Relaxed structures: Pd2AgZn

The amount of Ga in Pd2AgZn was varied, by putting it in place of one Zn atom in cells of 32 and 16 atoms. In each cell the atoms and the lattice relaxed.

Pd2AgZn (P4/mmm), relaxed in HSE06:
{"group": "P4/mmm", "cell": {"a": 2.98, "c": 6.864}, "sites": [["Ag", "1c", 0.5, 0.5, 0], ["Pd", "2g", 0, 0, 0.2782], ["Zn", "1d", 0.5, 0.5, 0.5]]}

Ga substituting for Zn in Pd2AgZn (P4/mmm), 12.5% Ga, relaxed in r2SCAN:
{"group": "I4/mmm", "cell": {"a": 8.356, "c": 13.751}, "sites": [["Ag", "4d", 0, 0.5, 0.25], ["Ag", "4e", 0, 0, 0.2508], ["Ag", "8f", 0.25, 0.25, 0.25], ["Ga", "2a", 0, 0, 0], ["Pd", "16n", 0, 0.2482, 0.1103], ["Pd", "16n", 0, 0.2506, 0.3883], ["Zn", "2b", 0, 0, 0.5], ["Zn", "4c", 0, 0.5, 0], ["Zn", "8h", 0.2475, 0.2475, 0.5]]}

Ga substituting for Zn in Pd2AgZn (P4/mmm), 12.5% Ga, relaxed in PBEsol:
{"group": "I4/mmm", "cell": {"a": 8.271, "c": 13.697}, "sites": [["Ag", "4d", 0, 0.5, 0.25], ["Ag", "4e", 0, 0, 0.2506], ["Ag", "8f", 0.25, 0.25, 0.25], ["Ga", "2a", 0, 0, 0], ["Pd", "16n", 0, 0.2485, 0.1113], ["Pd", "16n", 0, 0.2505, 0.3872], ["Zn", "2b", 0, 0, 0.5], ["Zn", "4c", 0, 0.5, 0], ["Zn", "8h", 0.2474, 0.2474, 0.5]]}

Ga substituting for Zn in Pd2AgZn (P4/mmm), 12.5% Ga, relaxed in r2SCAN+SOC:
{"group": "I4/mmm", "cell": {"a": 8.349, "c": 13.769}, "sites": [["Ag", "4d", 0, 0.5, 0.25], ["Ag", "4e", 0, 0, 0.2508], ["Ag", "8f", 0.25, 0.25, 0.25], ["Ga", "2a", 0, 0, 0], ["Pd", "16n", 0, 0.2483, 0.1103], ["Pd", "16n", 0, 0.2505, 0.3883], ["Zn", "2b", 0, 0, 0.5], ["Zn", "4c", 0, 0.5, 0], ["Zn", "8h", 0.2475, 0.2475, 0.5]]}

Ga substituting for Zn in Pd2AgZn (P4/mmm), 12.5% Ga, relaxed in HSE06:
{"group": "I4/mmm", "cell": {"a": 8.441, "c": 13.678}, "sites": [["Ag", "4d", 0, 0.5, 0.25], ["Ag", "4e", 0, 0, 0.2511], ["Ag", "8f", 0.25, 0.25, 0.25], ["Ga", "2a", 0, 0, 0], ["Pd", "16n", 0, 0.2474, 0.1099], ["Pd", "16n", 0, 0.2507, 0.3886], ["Zn", "2b", 0, 0, 0.5], ["Zn", "4c", 0, 0.5, 0], ["Zn", "8h", 0.2475, 0.2475, 0.5]]}

Ga substituting for Zn in Pd2AgZn (P4/mmm), 25% Ga, relaxed in r2SCAN:
{"group": "I4/mmm", "cell": {"a": 5.878, "c": 13.911}, "sites": [["Ag", "4d", 0, 0.5, 0.25], ["Ag", "4e", 0, 0, 0.2484], ["Ga", "2b", 0, 0, 0.5], ["Pd", "16m", 0.2483, 0.2483, 0.3892], ["Zn", "2a", 0, 0, 0], ["Zn", "4c", 0, 0.5, 0]]}

Ga substituting for Zn in Pd2AgZn (P4/mmm), 25% Ga, relaxed in PBEsol:
{"group": "I4/mmm", "cell": {"a": 5.83, "c": 13.807}, "sites": [["Ag", "4d", 0, 0.5, 0.25], ["Ag", "4e", 0, 0, 0.2486], ["Ga", "2b", 0, 0, 0.5], ["Pd", "16m", 0.2484, 0.2484, 0.3882], ["Zn", "2a", 0, 0, 0], ["Zn", "4c", 0, 0.5, 0]]}

Ga substituting for Zn in Pd2AgZn (P4/mmm), 25% Ga, relaxed in r2SCAN+SOC:
{"group": "I4/mmm", "cell": {"a": 5.877, "c": 13.91}, "sites": [["Ag", "4d", 0, 0.5, 0.25], ["Ag", "4e", 0, 0, 0.2484], ["Ga", "2b", 0, 0, 0.5], ["Pd", "16m", 0.2483, 0.2483, 0.3892], ["Zn", "2a", 0, 0, 0], ["Zn", "4c", 0, 0.5, 0]]}

Ga substituting for Zn in Pd2AgZn (P4/mmm), 25% Ga, relaxed in HSE06:
{"group": "I4/mmm", "cell": {"a": 5.924, "c": 13.895}, "sites": [["Ag", "4d", 0, 0.5, 0.25], ["Ag", "4e", 0, 0, 0.2479], ["Ga", "2b", 0, 0, 0.5], ["Pd", "16m", 0.2474, 0.2474, 0.3896], ["Zn", "2a", 0, 0, 0], ["Zn", "4c", 0, 0.5, 0]]}
